Relaxed structures: NbCu2Zn3

Films of NbCu2Zn3 with (110) faces were cut to different thicknesses. Each has the bulk's composition, and bare surfaces. The in-plane lattice was held at the bulk's, and all atoms relaxed.

NbCu2Zn3 (P4/mmm), relaxed in r2SCAN:
{"group": "P4/mmm", "cell": {"a": 2.862, "c": 9.932}, "sites": [["Cu", "2g", 0, 0, 0.3471], ["Nb", "1a", 0, 0, 0], ["Zn", "1d", 0.5, 0.5, 0.5], ["Zn", "2h", 0.5, 0.5, 0.1965]]}

NbCu2Zn3 (P4/mmm), relaxed in PBEsol:
{"group": "P4/mmm", "cell": {"a": 2.838, "c": 9.95}, "sites": [["Cu", "2g", 0, 0, 0.3464], ["Nb", "1a", 0, 0, 0], ["Zn", "1d", 0.5, 0.5, 0.5], ["Zn", "2h", 0.5, 0.5, 0.1949]]}

The (110) surface of NbCu2Zn3 (P4/mmm), 4.0 Å film, relaxed in r2SCAN:
12
Lattice="9.9304 0 0 0 4.0479 0 0 0 14.9973" pbc="T T F"
Zn 4.965 0 6.423
Cu 3.53 2.024 6.438
Cu 6.4 2.024 6.438
Zn 2.027 0 6.534
Zn 7.904 0 6.534
Nb 0 2.024 6.615
Nb 0 0 8.382
Zn 2.027 2.024 8.464
Zn 7.904 2.024 8.464
Cu 3.53 0 8.56
Cu 6.4 0 8.56
Zn 4.965 2.024 8.574

The (110) surface of NbCu2Zn3 (P4/mmm), 4.0 Å film, relaxed in PBEsol:
12
Lattice="9.9515 0 0 0 4.0128 0 0 0 14.9973" pbc="T T F"
Zn 4.976 0 6.404
Zn 1.999 0 6.514
Zn 7.953 0 6.514
Cu 3.524 2.006 6.494
Cu 6.428 2.006 6.494
Nb 0 2.006 6.619
Nb 0 0 8.378
Cu 3.524 0 8.503
Cu 6.428 0 8.503
Zn 1.999 2.006 8.483
Zn 7.953 2.006 8.483
Zn 4.976 2.006 8.594

The (110) surface of NbCu2Zn3 (P4/mmm), 6.0 Å film, relaxed in r2SCAN:
18
Lattice="9.9304 0 0 0 4.0479 0 0 0 16.9945" pbc="T T F"
Zn 4.965 0 6.298
Zn 1.997 0 6.473
Zn 7.933 0 6.473
Cu 3.505 2.024 6.505
Cu 6.425 2.024 6.505
Nb 0 2.024 6.667
Nb 0 0 8.497
Cu 3.536 0 8.497
Cu 6.394 0 8.497
Zn 2.026 2.024 8.497
Zn 4.965 2.024 8.497
Zn 7.905 2.024 8.497
Nb 0 2.024 10.328
Zn 1.997 0 10.521
Zn 7.933 0 10.521
Cu 3.505 2.024 10.49
Cu 6.425 2.024 10.49
Zn 4.965 0 10.696

The (110) surface of NbCu2Zn3 (P4/mmm), 6.0 Å film, relaxed in PBEsol:
18
Lattice="9.9515 0 0 0 4.0128 0 0 0 16.9945" pbc="T T F"
Zn 4.976 0 6.326
Zn 1.978 0 6.478
Zn 7.974 0 6.478
Cu 3.498 2.006 6.532
Cu 6.453 2.006 6.532
Nb 0 2.006 6.67
Nb 0 0 8.497
Cu 3.524 0 8.497
Cu 6.428 0 8.497
Zn 2.004 2.006 8.497
Zn 4.976 2.006 8.497
Zn 7.947 2.006 8.497
Nb 0 2.006 10.325
Zn 1.978 0 10.516
Zn 7.974 0 10.516
Cu 3.498 2.006 10.463
Cu 6.453 2.006 10.463
Zn 4.976 0 10.668

The (110) surface of NbCu2Zn3 (P4/mmm), 8.0 Å film, relaxed in r2SCAN:
24
Lattice="9.9304 0 0 0 4.0479 0 0 0 18.9918" pbc="T T F"
Zn 1.986 0 6.438
Zn 4.965 0 6.423
Zn 7.945 0 6.438
Cu 3.447 2.024 6.507
Cu 6.483 2.024 6.507
Nb 0 2.024 6.564
Nb 0 0 8.431
Cu 3.455 0 8.526
Cu 6.476 0 8.526
Zn 1.945 2.024 8.49
Zn 4.965 2.024 8.451
Zn 7.985 2.024 8.49
Zn 1.945 0 10.502
Zn 4.965 0 10.541
Zn 7.985 0 10.502
Cu 3.455 2.024 10.466
Cu 6.476 2.024 10.466
Nb 0 2.024 10.561
Nb 0 0 12.428
Cu 3.447 0 12.485
Cu 6.483 0 12.485
Zn 1.986 2.024 12.554
Zn 4.965 2.024 12.569
Zn 7.945 2.024 12.554

The (110) surface of NbCu2Zn3 (P4/mmm), 8.0 Å film, relaxed in PBEsol:
24
Lattice="9.9515 0 0 0 4.0128 0 0 0 18.9918" pbc="T T F"
Zn 1.969 0 6.449
Zn 4.976 0 6.448
Zn 7.982 0 6.449
Cu 3.448 2.006 6.546
Cu 6.503 2.006 6.546
Nb 0 2.006 6.58
Nb 0 0 8.435
Cu 3.446 0 8.523
Cu 6.506 0 8.523
Zn 1.928 2.006 8.502
Zn 4.976 2.006 8.474
Zn 8.023 2.006 8.502
Zn 1.928 0 10.49
Zn 4.976 0 10.517
Zn 8.023 0 10.49
Cu 3.446 2.006 10.469
Cu 6.506 2.006 10.469
Nb 0 2.006 10.556
Nb 0 0 12.412
Cu 3.448 0 12.446
Cu 6.503 0 12.446
Zn 1.969 2.006 12.543
Zn 4.976 2.006 12.544
Zn 7.982 2.006 12.543
